Crystal record: V7Co6 (R-3m)

The starting structure is a calculated one from the Open Quantum Materials Database.

Our DFT code relaxed the cell in r2SCAN, with our DFT code's soft PAW datasets, plane waves to 500 eV, Gaussian smearing of 0.1 eV. That geometry also served for the hybrid HSE06 (our DFT code). A copy was also relaxed with PBEsol (our DFT code).

Computing times, on virtual CPUs of a shared AMD EPYC server
Method | k-points | One run
r2SCAN (our DFT code) | 7×7×7 | 84 s on 1 CPU
r2SCAN (VASP) | 7×7×7 | not given
PBEsol (our DFT code) | 7×7×7 | 47 s on 1 CPU
r2SCAN+rVV10 (our DFT code) | 7×7×7 | 70 s on 1 CPU
HSE06 (our DFT code) | 7×7×7 | 87 s on 12 CPUs
One run is the wall time to compute the 13-atom cell from scratch, at fixed geometry with those k-points, plus any analysis of its bands, orbitals and charges, which differs between methods.

The properties listed below are for a state with no moment on Co. HSE06 tends to make a metal's bands too wide and its moments too large, so a GGA is often nearer to measurement. The density of states is a broadened average over interpolated bands, and can be 20% or more from the value at the Fermi level itself.

The crystal is trigonal (R-3m). Its primitive cell in fractional coordinates:
a, b, c = 4.68, 4.68, 8.437 Å; α, β, γ = 106.1°, 106.1°, 60°
V 0 0 0
V 0.1659 0.1659 0.4976
V 0.8341 0.8341 0.5024
V 0.3508 0.3508 0.0524
V 0.6492 0.6492 0.9476
V 0.4528 0.4528 0.3583
V 0.5472 0.5472 0.6417
Co 0.9078 0.4177 0.2333
Co 0.0922 0.5823 0.7667
Co 0.9078 0.9078 0.2333
Co 0.0922 0.0922 0.7667
Co 0.4177 0.9078 0.2333
Co 0.5823 0.0922 0.7667

Property | Method and value
Formation energy (eV/atom) | r2SCAN gives −0.092, PBEsol gives −0.216
Volume per atom (Å³) | r2SCAN gives 11.66, PBEsol gives 11.52
Bulk modulus (GPa) | PBEsol gives 247
Density of states within 0.4 eV of E_F (states/eV per atom) | r2SCAN gives 1.12, HSE06 gives 0.71, PBEsol gives 1.19
Shear modulus (GPa) | PBEsol gives 129

It has no band gap in r2SCAN, and the states at the Fermi level are mainly V d and Co d. It has none in HSE06 either. The force field MEAM disagrees on the shear modulus, giving 70 GPa. The machine-learned potential MACE-MPA-0 disagrees on the shear modulus, giving 78 GPa.

At 0 K, PBEsol finds no imaginary vibration at the zone centre.